Relaxed structures: Nb2Si3C5

The amount of Sb in Nb2Si3C5 was varied, by putting it in place of one Si atom (site 3 of 3) in cells of 40 and 20 atoms. In each cell the atoms and the lattice relaxed.

Nb2Si3C5 (P3m1), relaxed in r2SCAN+D3(BJ)-ATM+SOC:
{"group": "P3m1", "cell": {"a": 3.166, "c": 13.611}, "sites": [["C", "1a", 0, 0, 0.3596], ["C", "1b", "1/3", "2/3", 0.5407], ["C", "1b", "1/3", "2/3", 0.9491], ["C", "1c", "2/3", "1/3", 0.131], ["C", "1c", "2/3", "1/3", 0.7658], ["Nb", "1a", 0, 0, 0.1998], ["Nb", "1c", "2/3", "1/3", 0.6064], ["Si", "1b", "1/3", "2/3", 0.3981], ["Si", "1b", "1/3", "2/3", 0.8077], ["Si", "1c", "2/3", "1/3", 0.9919]]}

Nb2Si3C5 (P3m1), relaxed in HISS:
{"group": "P3m1", "cell": {"a": 3.16, "c": 13.521}, "sites": [["C", "1a", 0, 0, 0.3598], ["C", "1b", "1/3", "2/3", 0.5423], ["C", "1b", "1/3", "2/3", 0.9491], ["C", "1c", "2/3", "1/3", 0.1319], ["C", "1c", "2/3", "1/3", 0.7653], ["Nb", "1a", 0, 0, 0.1989], ["Nb", "1c", "2/3", "1/3", 0.6057], ["Si", "1b", "1/3", "2/3", 0.3976], ["Si", "1b", "1/3", "2/3", 0.8076], ["Si", "1c", "2/3", "1/3", 0.9918]]}

Sb substituting for Si (site 3 of 3) in Nb2Si3C5 (P3m1), 8.33% Sb, relaxed in r2SCAN:
{"group": "P3m1", "cell": {"a": 6.388, "c": 13.747}, "sites": [["C", "1a", 0, 0, 0.149], ["C", "1a", 0, 0, 0.7669], ["C", "1b", "1/3", "2/3", 0.5412], ["C", "1b", "1/3", "2/3", 0.9477], ["C", "1c", "2/3", "1/3", 0.3597], ["C", "3d", 0.0009, 0.5005, 0.7639], ["C", "3d", 0.1666, 0.3332, 0.3616], ["C", "3d", 0.3321, 0.166, 0.5407], ["C", "3d", 0.3558, 0.1779, 0.9445], ["C", "3d", 0.5014, 0.0029, 0.1296], ["Nb", "1a", 0, 0, 0.605], ["Nb", "1c", "2/3", "1/3", 0.1975], ["Nb", "3d", 0.1734, 0.3469, 0.2044], ["Nb", "3d", 0.5003, 0.0005, 0.6044], ["Sb", "1a", 0, 0, 0.9974], ["Si", "1b", "1/3", "2/3", 0.3983], ["Si", "1b", "1/3", "2/3", 0.8058], ["Si", "3d", 0.3341, 0.1671, 0.3991], ["Si", "3d", 0.3359, 0.168, 0.8032], ["Si", "3d", 0.5, 0, 0.9926]]}

Sb substituting for Si (site 3 of 3) in Nb2Si3C5 (P3m1), 8.33% Sb, relaxed in PBEsol:
{"group": "P3m1", "cell": {"a": 6.36, "c": 13.711}, "sites": [["C", "1a", 0, 0, 0.1502], ["C", "1a", 0, 0, 0.7662], ["C", "1b", "1/3", "2/3", 0.5417], ["C", "1b", "1/3", "2/3", 0.9474], ["C", "1c", "2/3", "1/3", 0.3592], ["C", "3d", 0.0011, 0.5005, 0.7633], ["C", "3d", 0.1668, 0.3336, 0.3613], ["C", "3d", 0.332, 0.166, 0.5409], ["C", "3d", 0.3558, 0.1779, 0.944], ["C", "3d", 0.5014, 0.0027, 0.1298], ["Nb", "1a", 0, 0, 0.6057], ["Nb", "1c", "2/3", "1/3", 0.1986], ["Nb", "3d", 0.1734, 0.3468, 0.205], ["Nb", "3d", 0.5003, 0.0006, 0.605], ["Sb", "1a", 0, 0, 0.9977], ["Si", "1b", "1/3", "2/3", 0.3991], ["Si", "1b", "1/3", "2/3", 0.8053], ["Si", "3d", 0.0004, 0.5002, 0.9922], ["Si", "3d", 0.3343, 0.1671, 0.399], ["Si", "3d", 0.3357, 0.1679, 0.8025]]}

Sb substituting for Si (site 3 of 3) in Nb2Si3C5 (P3m1), 8.33% Sb, relaxed in r2SCAN+D3(BJ)-ATM+SOC:
{"group": "P3m1", "cell": {"a": 6.369, "c": 13.71}, "sites": [["C", "1a", 0, 0, 0.1489], ["C", "1a", 0, 0, 0.767], ["C", "1b", "1/3", "2/3", 0.541], ["C", "1b", "1/3", "2/3", 0.9476], ["C", "1c", "2/3", "1/3", 0.3597], ["C", "3d", 0.001, 0.5005, 0.764], ["C", "3d", 0.1666, 0.3332, 0.3617], ["C", "3d", 0.3321, 0.166, 0.5406], ["C", "3d", 0.3557, 0.1779, 0.9444], ["C", "3d", 0.5013, 0.0027, 0.1294], ["Nb", "1a", 0, 0, 0.6052], ["Nb", "1c", "2/3", "1/3", 0.1975], ["Nb", "3d", 0.1733, 0.3467, 0.2045], ["Nb", "3d", 0.5002, 0.0005, 0.6045], ["Sb", "1a", 0, 0, 0.9974], ["Si", "1b", "1/3", "2/3", 0.3983], ["Si", "1b", "1/3", "2/3", 0.8058], ["Si", "3d", 0.0001, 0.5, 0.9925], ["Si", "3d", 0.3342, 0.1671, 0.3991], ["Si", "3d", 0.3359, 0.168, 0.8032]]}

Sb substituting for Si (site 3 of 3) in Nb2Si3C5 (P3m1), 8.33% Sb, relaxed in HISS:
{"group": "P3m1", "cell": {"a": 6.352, "c": 13.633}, "sites": [["C", "1a", 0, 0, 0.1466], ["C", "1a", 0, 0, 0.7668], ["C", "1b", "1/3", "2/3", 0.5423], ["C", "1b", "1/3", "2/3", 0.9478], ["C", "1c", "2/3", "1/3", 0.36], ["C", "3d", 0.0008, 0.5004, 0.7636], ["C", "3d", 0.1668, 0.3335, 0.362], ["C", "3d", 0.3317, 0.1658, 0.5421], ["C", "3d", 0.3545, 0.1772, 0.9448], ["C", "3d", 0.5007, 0.0015, 0.1302], ["Nb", "1a", 0, 0, 0.6052], ["Nb", "1c", "2/3", "1/3", 0.1965], ["Nb", "3d", 0.1718, 0.3436, 0.2036], ["Nb", "3d", 0.5003, 0.0007, 0.6041], ["Sb", "1a", 0, 0, 0.9959], ["Si", "1b", "1/3", "2/3", 0.3985], ["Si", "1b", "1/3", "2/3", 0.8059], ["Si", "3d", 0.0002, 0.5001, 0.9927], ["Si", "3d", 0.3341, 0.1671, 0.3983], ["Si", "3d", 0.3366, 0.1683, 0.8034]]}

Sb substituting for Si (site 3 of 3) in Nb2Si3C5 (P3m1), 8.33% Sb, relaxed in HSE06:
{"group": "P3m1", "cell": {"a": 6.37, "c": 13.687}, "sites": [["C", "1a", 0, 0, 0.1488], ["C", "1a", 0, 0, 0.7664], ["C", "1b", "1/3", "2/3", 0.542], ["C", "1b", "1/3", "2/3", 0.9477], ["C", "1c", "2/3", "1/3", 0.3597], ["C", "3d", 0.0008, 0.5004, 0.7634], ["C", "3d", 0.1666, 0.3332, 0.3616], ["C", "3d", 0.3318, 0.1659, 0.5419], ["C", "3d", 0.355, 0.1775, 0.9445], ["C", "3d", 0.5013, 0.0026, 0.1302], ["Nb", "1a", 0, 0, 0.6053], ["Nb", "1c", "2/3", "1/3", 0.1971], ["Nb", "3d", 0.173, 0.3459, 0.2042], ["Nb", "3d", 0.5002, 0.0005, 0.6042], ["Sb", "1a", 0, 0, 0.997], ["Si", "1b", "1/3", "2/3", 0.3982], ["Si", "1b", "1/3", "2/3", 0.8056], ["Si", "3d", 0.0001, 0.5, 0.9925], ["Si", "3d", 0.3341, 0.1671, 0.3987], ["Si", "3d", 0.3363, 0.1681, 0.803]]}

Sb substituting for Si (site 3 of 3) in Nb2Si3C5 (P3m1), 16.7% Sb, relaxed in r2SCAN:
20
Lattice="3.2198 0 0 -1.6099 2.7884 0 0 0 29.5183" pbc="T T T"
C 1.61 0.929 1.865
Nb 0 0 2.768
C 0 0 4.946
Si 0 1.859 5.457
C 0 1.859 7.416
Nb 1.61 0.929 8.267
C 1.61 0.929 10.418
Si 0 1.859 10.998
C 0 1.859 12.871
Sb 1.61 0.929 13.941
C 1.61 0.929 18.047
Nb 0 0 18.676
C 0 0 20.872
Si 0 1.859 21.427
C 0 1.859 23.354
Nb 1.61 0.929 24.235
C 1.61 0.929 26.405
Si 0 1.859 26.974
C 0 1.859 28.902
Si 1.61 0.929 29.483

Sb substituting for Si (site 3 of 3) in Nb2Si3C5 (P3m1), 16.7% Sb, relaxed in PBEsol:
20
Lattice="3.2045 0 0 -1.6022 2.7752 0 0 0 29.1804" pbc="T T T"
C 1.602 0.925 1.854
Nb 0 0 2.759
C 0 0 4.917
Si 0 1.85 5.434
C 0 1.85 7.389
Nb 1.602 0.925 8.243
C 1.602 0.925 10.377
Si 0 1.85 10.953
C 0 1.85 12.828
Sb 1.602 0.925 13.906
C 1.602 0.925 17.714
Nb 0 0 18.37
C 0 0 20.547
Si 0 1.85 21.096
C 0 1.85 23.029
Nb 1.602 0.925 23.908
C 1.602 0.925 26.062
Si 0 1.85 26.624
C 0 1.85 28.554
Si 1.602 0.925 29.128

Sb substituting for Si (site 3 of 3) in Nb2Si3C5 (P3m1), 16.7% Sb, relaxed in r2SCAN+D3(BJ)-ATM+SOC:
20
Lattice="3.2107 0 0 -1.6054 2.7805 0 0 0 29.1513" pbc="T T T"
C 1.605 0.927 1.848
Nb 0 0 2.752
C 0 0 4.924
Si 0 1.854 5.434
C 0 1.854 7.385
Nb 1.605 0.927 8.24
C 1.605 0.927 10.386
Si 0 1.854 10.962
C 0 1.854 12.833
Sb 1.605 0.927 13.902
C 1.605 0.927 17.685
Nb 0 0 18.322
C 0 0 20.514
Si 0 1.854 21.066
C 0 1.854 22.988
Nb 1.605 0.927 23.87
C 1.605 0.927 26.035
Si 0 1.854 26.602
C 0 1.854 28.525
Si 1.605 0.927 29.103

Sb substituting for Si (site 3 of 3) in Nb2Si3C5 (P3m1), 16.7% Sb, relaxed in HISS:
20
Lattice="3.2018 0 0 -1.6009 2.7729 0 0 0 29.6709" pbc="T T T"
C 1.601 0.924 1.872
Nb 0 0 2.752
C 0 0 4.925
Si 0 1.849 5.425
C 0 1.849 7.387
Nb 1.601 0.924 8.213
C 1.601 0.924 10.344
Si 0 1.849 10.924
C 0 1.849 12.789
Sb 1.601 0.924 13.829
C 1.601 0.924 18.322
Nb 0 0 18.924
C 0 0 21.111
Si 0 1.849 21.658
C 0 1.849 23.584
Nb 1.601 0.924 24.437
C 1.601 0.924 26.594
Si 0 1.849 27.158
C 0 1.849 29.074
Si 1.601 0.924 29.642

Sb substituting for Si (site 3 of 3) in Nb2Si3C5 (P3m1), 16.7% Sb, relaxed in HSE06:
20
Lattice="3.2108 0 0 -1.6054 2.7807 0 0 0 29.892" pbc="T T T"
C 1.605 0.927 1.885
Nb 0 0 2.775
C 0 0 4.945
Si 0 1.854 5.452
C 0 1.854 7.419
Nb 1.605 0.927 8.251
C 1.605 0.927 10.387
Si 0 1.854 10.969
C 0 1.854 12.84
Sb 1.605 0.927 13.899
C 1.605 0.927 18.493
Nb 0 0 19.112
C 0 0 21.299
Si 0 1.854 21.849
C 0 1.854 23.783
Nb 1.605 0.927 24.644
C 1.605 0.927 26.804
Si 0 1.854 27.37
C 0 1.854 29.297
Si 1.605 0.927 29.868
